Relaxed structures: WMo3S4Se4

A uniaxial stress strained WMo3S4Se4 along [001]. Positive strain is tensile. Indices refer to the conventional cell of the ordered crystal (Cm). The atoms and the rest of the lattice relaxed, so that the only stress is the imposed one.

WMo3S4Se4 (Cm), +1.5% uniaxial strain along [001], relaxed in PBE+D3(BJ):
{"group": "Cm", "cell": {"a": 25.469, "b": 3.206, "c": 5.644, "beta": 102.04}, "sites": [["Mo", "2a", 0.1247, 0, 0.4518], ["Mo", "2a", 0.1249, 0.5, 0.9646], ["Mo", "2a", 0.3753, 0.5, 0.5489], ["S", "2a", 0.0627, 0.5, 0.2317], ["S", "2a", 0.187, 0.5, 0.3503], ["S", "2a", 0.3128, 0, 0.6497], ["S", "2a", 0.4376, 0, 0.7684], ["Se", "2a", 0.0574, 0, 0.7274], ["Se", "2a", 0.1922, 0, 0.8523], ["Se", "2a", 0.3076, 0.5, 0.1477], ["Se", "2a", 0.4428, 0.5, 0.2732], ["W", "2a", 0.3751, 0, 0.0341]]}

WMo3S4Se4 (Cm), +3% uniaxial strain along [001], relaxed in PBE+D3(BJ):
{"group": "Cm", "cell": {"a": 25.427, "b": 3.198, "c": 5.727, "beta": 102.28}, "sites": [["Mo", "2a", 0.1247, 0, 0.4504], ["Mo", "2a", 0.125, 0.5, 0.9643], ["Mo", "2a", 0.3753, 0.5, 0.5505], ["S", "2a", 0.0627, 0.5, 0.2297], ["S", "2a", 0.187, 0.5, 0.3485], ["S", "2a", 0.3128, 0, 0.6515], ["S", "2a", 0.4375, 0, 0.7706], ["Se", "2a", 0.0576, 0, 0.7255], ["Se", "2a", 0.192, 0, 0.8505], ["Se", "2a", 0.3078, 0.5, 0.1494], ["Se", "2a", 0.4425, 0.5, 0.2749], ["W", "2a", 0.3751, 0, 0.0342]]}

WMo3S4Se4 (Cm), +4.5% uniaxial strain along [001], relaxed in PBE+D3(BJ):
{"group": "Cm", "cell": {"a": 25.383, "b": 3.189, "c": 5.81, "beta": 102.51}, "sites": [["Mo", "2a", 0.1247, 0, 0.4492], ["Mo", "2a", 0.125, 0.5, 0.9642], ["Mo", "2a", 0.3753, 0.5, 0.5519], ["S", "2a", 0.0627, 0.5, 0.2281], ["S", "2a", 0.1869, 0.5, 0.3471], ["S", "2a", 0.3128, 0, 0.6531], ["S", "2a", 0.4375, 0, 0.7723], ["Se", "2a", 0.0578, 0, 0.724], ["Se", "2a", 0.1918, 0, 0.849], ["Se", "2a", 0.308, 0.5, 0.1508], ["Se", "2a", 0.4423, 0.5, 0.2762], ["W", "2a", 0.375, 0, 0.034]]}

WMo3S4Se4 (Cm), +4.5% uniaxial strain along [001], other dimensions held, relaxed in PBE+D3(BJ):
{"group": "Cm", "cell": {"a": 25.56, "b": 3.216, "c": 5.81, "beta": 102.32}, "sites": [["Mo", "2a", 0.1247, 0, 0.4484], ["Mo", "2a", 0.3751, 0, 0.0355], ["Mo", "2a", 0.3753, 0.5, 0.5506], ["S", "2a", 0.0631, 0.5, 0.2295], ["S", "2a", 0.1865, 0.5, 0.3464], ["S", "2a", 0.3137, 0, 0.6533], ["S", "2a", 0.4367, 0, 0.77], ["Se", "2a", 0.0583, 0, 0.7255], ["Se", "2a", 0.1913, 0, 0.849], ["Se", "2a", 0.3088, 0.5, 0.1512], ["Se", "2a", 0.4416, 0.5, 0.2743], ["W", "2a", 0.1249, 0.5, 0.9662]]}
